Magnetic moments of La4Co2InGe4 (C2/m)

The starting structure is that of Ho4Ni2InGe4 (C2/m), with Ni replaced by Co, and Ho replaced by La.

Method
VASP relaxed the atoms and the lattice in PBE, with PBE PAW potentials (Co, Ge_d, In_d, La), a 520 eV cutoff, Gaussian smearing of 0.1 eV and 6×4×6 k-points along the computed cell's own vectors. The spins are collinear and spin–orbit coupling is left out, so no moment has an orbital part. An atom's moment is the part within a sphere round it, so the atoms' moments needn't add up to the cell's. In a test, such moments on V to Ni lay typically 0.2 to 0.4 μB from measured ordered moments. In a test, a search of spin orders like the one below ended with antiparallel spins for three in four known antiferromagnets, and with parallel ones for seven in eight ferromagnets.

Computing times, on virtual CPUs of a shared Intel Xeon server
Method | k-points | Work | Runs | Total CPU time
PBE (VASP) | 6×4×6 | 1 cell of 11 atoms, relaxed | 7 | 19 h
A total includes any relaxation, mostly from another method's geometry, and further runs for band edges, spin states, other properties or references, whose cells and meshes can differ.

The PBE formation energy is against the pure elements, each relaxed by the same method, and has no fitted corrections. In a test on known compounds, such values lay typically 0.05 eV per atom from measured enthalpies, and over 0.18 in one case of ten. It doesn't show whether the crystal is stable against other compounds.

Results
Property | Method and value
Net spin moment of the 11-atom cell | PBE gives 1.68 μB
Formation energy | PBE gives −0.672 eV/atom
Volume | PBE gives 22.89 Å³ per atom

In PBE the state given has parallel spins, and no gap or one of under 0.1 eV. Its spins started with sizes of 2.5 μB on Co. The crystal was first relaxed from a start with parallel spins, and two other patterns of signs were then tried at that geometry. The first state is the one given. The nearest other had antiparallel spins that cancel, and lay within 1 meV per atom of Co of it, above or below. So small a difference leaves the true order open. The relaxation kept the symmetry of the atoms and their starting spins. Any distortions of under 0.02 Å were then averaged out.

Structure
The crystal is monoclinic (C2/m). Its 11-atom cell in JSON:
{"lattice_angstrom": [[0.0, 4.393, 0.0], [-2.2767, 0.0, 7.0381], [8.1125, -2.1965, 0.0948]], "species": ["Co", "Co", "Ge", "Ge", "Ge", "Ge", "In", "La", "La", "La", "La"], "fractional": [[0.7838, 0.3728, 0.5675], [0.2162, 0.6272, 0.4325], [0.9319, 0.3461, 0.8638], [0.0681, 0.654, 0.1362], [0.7836, 0.7076, 0.5671], [0.2164, 0.2924, 0.4329], [0.0, 0.0, 0.0], [0.6548, 0.9455, 0.3096], [0.3452, 0.0545, 0.6904], [0.591, 0.3809, 0.182], [0.409, 0.6191, 0.818]]}

Spin moments in μB, in the same order of atoms:
PBE: 0.81 0.81 0.00 0.00 0.02 0.02 0.00 0.00 0.00 0.00 0.00